Crystal record: CaSn2Pb2S5 (Imm2)

CaSn2Pb2S5 was built from CaPb4S5 (Immm) by replacing 50% of the Pb by Sn in an ordered pattern.

We optimised the atoms and lattice with plane-wave HSE06 in our DFT code, keeping the symmetry. For comparison we relaxed it with r2SCAN (our DFT code) and the machine-learned potential PET-MAD-S 1.6.

Computing times, on virtual CPUs of a shared AMD EPYC server
Method | k-points | One run
HSE06 (our DFT code) | 6×6×6 | 2.3 min on 8 CPUs
r2SCAN (our DFT code) | 6×6×6 | 2.4 min on 1 CPU
r2SCAN+rVV10 (our DFT code) | 6×6×6 | 63 s on 1 CPU
HISS (our DFT code) | 4×4×4 | 86 s on 2 CPUs
PET-MAD-S 1.6 | n/a | 1.4 s on 1 CPU
One run is the wall time to compute the 10-atom cell from scratch, at fixed geometry with those k-points, plus any analysis of its bands, orbitals and charges, which differs between methods.

Spin-orbit coupling is left out of the properties listed below, though the crystal holds Pb. The formation energy's elemental references include the S8 molecule.

The crystal is orthorhombic (Imm2). Its primitive cell in POSCAR format:
CaSn2Pb2S5
1.0
-4.1359 0 0
0 5.8635 0
2.068 -2.9318 -10.427
S Ca Sn Pb
5 1 2 2
Direct
0.0058 0.5058 0.0115
0.4054 0.9054 0.8107
0.5941 0.0941 0.1882
0.2045 0.7045 0.4091
0.7999 0.2999 0.5999
0.9991 0.9991 0.9981
0.798 0.798 0.596
0.5967 0.5967 0.1935
0.1974 0.1974 0.3948
0.3991 0.3991 0.7982

Property | HSE06 | r2SCAN | PET-MAD-S 1.6
Band gap (eV) | 0.73 | 0.53 | n/a
Formation energy (eV/atom) | −0.822 | −0.924 | −0.932
Volume per atom (Å³) | 25.29 | 25.32 | 25.43
Harmonic-mean electron mass (m_e) | n/a | 0.252 | n/a
Harmonic-mean hole mass (m_e) | n/a | 0.24 | n/a

In HSE06 the gap is indirect. PBEsol in our DFT code disagrees on the band gap, giving 0.21 eV. Local-orbital PBEsol in the program SIESTA disagrees on the band gap, giving 0.29 eV.

At 0 K, PBEsol in our DFT code finds it unstable, with imaginary vibration at the zone centre (down to 64i cm⁻¹).